Relaxed structures: Mn2Fe3

In Mn2Fe3, every Mn atom was replaced by Co or Ni. Each began in the structure of Mn2Fe3, and the atoms and the lattice relaxed within its symmetry.

Mn2Fe3 (C2/m), spin-polarized, relaxed in PBEsol:
{"group": "C2/m", "cell": {"a": 11.454, "b": 3.96, "c": 2.379, "beta": 97.83}, "sites": [["Fe", "2a", 0, 0, 0], ["Fe", "4i", 0.2003, 0, 0.8083], ["Mn", "4i", 0.0984, 0.5, 0.4113]]}

Mn2Fe3 (C2/m), spin-polarized, relaxed in r2SCAN:
{"group": "C2/m", "cell": {"a": 11.635, "b": 4.013, "c": 2.42, "beta": 97.79}, "sites": [["Fe", "2a", 0, 0, 0], ["Fe", "4i", 0.2, 0, 0.7976], ["Mn", "4i", 0.0982, 0.5, 0.4154]]}

Mn2Fe3 (C2/m), spin-polarized, relaxed in HSE06 (doubtful):
{"group": "C2/m", "cell": {"a": 12.553, "b": 4.389, "c": 2.601, "beta": 97.21}, "sites": [["Fe", "2a", 0, 0, 0], ["Fe", "4i", 0.1958, 0, 0.938], ["Mn", "4i", 0.1082, 0.5, 0.4257]]}

Co2Fe3 (C2/m), spin-polarized, relaxed in PBEsol:
{"group": "C2/m", "cell": {"a": 11.538, "b": 3.946, "c": 2.437, "beta": 98.19}, "sites": [["Co", "4i", 0.1003, 0.5, 0.3953], ["Fe", "2a", 0, 0, 0], ["Fe", "4i", 0.1998, 0, 0.7966]]}

Ni2Fe3 (Immm), spin-polarized, relaxed in PBEsol:
{"group": "Immm", "cell": {"a": 2.472, "b": 3.509, "c": 12.522}, "sites": [["Fe", "2b", 0, 0.5, 0.5], ["Fe", "4j", 0, 0.5, 0.3017], ["Ni", "4j", 0, 0.5, 0.0995]]}

Ni2Fe3 (Immm), spin-polarized, relaxed in r2SCAN (doubtful: it relaxed to a cell whose proportions differ from the given one's by over 8%):
{"group": "Immm", "cell": {"a": 2.571, "b": 3.352, "c": 13.265}, "sites": [["Fe", "2a", 0, 0, 0], ["Fe", "4i", 0, 0, 0.1987], ["Ni", "4i", 0, 0, 0.4019]]}

Ni2Fe3 (Immm), spin-polarized, relaxed in HSE06 (doubtful: it relaxed to a cell whose proportions differ from the given one's by over 8%):
{"group": "Immm", "cell": {"a": 2.684, "b": 3.419, "c": 13.038}, "sites": [["Fe", "2a", 0, 0, 0], ["Fe", "4i", 0, 0, 0.1947], ["Ni", "4i", 0, 0, 0.3993]]}
